Relaxed structures: Sn2GeSiO8

One point defect at a time was put into Sn2GeSiO8: Sn vacancy (8-fold site); Si-on-Sn antisite (4-fold site). The perfect cell has 24 atoms. Its lattice was held, and the atoms relaxed.

A neutral Sn vacancy (8-fold site) in Sn2GeSiO8 (I-4), 24-atom cell, spin-polarized, relaxed in PBEsol (VASP):
23
Lattice="-2.3786 -2.3786 -5.3481 2.3786 2.3786 -5.3481 4.7572 -4.7572 0" pbc="T T T"
Si 0 0 -10.612
O 3.37 -3.147 -8.887
O 1.387 -1.61 -8.887
O 0.826 -3.753 -7.218
O 3.931 -1.004 -7.218
O 5.57 -3.595 -7.052
O -0.812 -1.162 -7.052
O 3.049 -3.517 -6.386
O 1.708 -1.24 -6.386
Si 2.379 -2.379 -5.376
O 1.143 -3.171 -4.609
O 3.614 -1.587 -4.609
O 6.102 -3.186 -4.251
O -1.345 -1.571 -4.251
O 3.588 -3.824 -3.574
O 1.169 -0.933 -3.574
Ge 2.384 -4.777 -2.715
Sn 4.831 -2.466 -2.671
Sn -0.074 -2.291 -2.671
Ge 2.374 0.019 -2.715
O 3.935 -3.6 -0.785
O 0.822 -1.157 -0.785
Sn 2.379 -2.379 -0.027

A neutral Si-on-Sn antisite (4-fold site) in Sn2GeSiO8 (I-4), 24-atom cell, relaxed in PBEsol (VASP):
24
Lattice="-2.3786 -2.3786 -5.3481 2.3786 2.3786 -5.3481 4.7572 -4.7572 0" pbc="T T T"
O 3.498 -3.223 -8.891
O 1.483 -1.341 -8.723
Ge 4.757 -2.379 -7.85
Si 2.379 0 -7.576
O 3.791 -0.933 -7.295
O 0.966 0.933 -7.295
O 0.898 -3.636 -7.191
O -0.898 -1.121 -7.191
O 3.505 -3.353 -6.255
O 1.616 -1.083 -6.18
Si 7.045 -2.434 -5.419
Si 2.469 -2.323 -5.419
Sn 0.058 -4.621 -5.256
Sn -0.058 -0.137 -5.256
O 1.365 -3.236 -4.677
O -1.365 -1.521 -4.677
O 6.009 -3.383 -4.471
O 3.505 -1.375 -4.471
O 3.638 -3.913 -3.543
O 0.895 -1.038 -3.375
Sn 4.757 -2.379 -2.768
Ge 2.379 0 -2.839
O 3.631 -3.783 -0.907
O 0.763 -1.296 -0.832
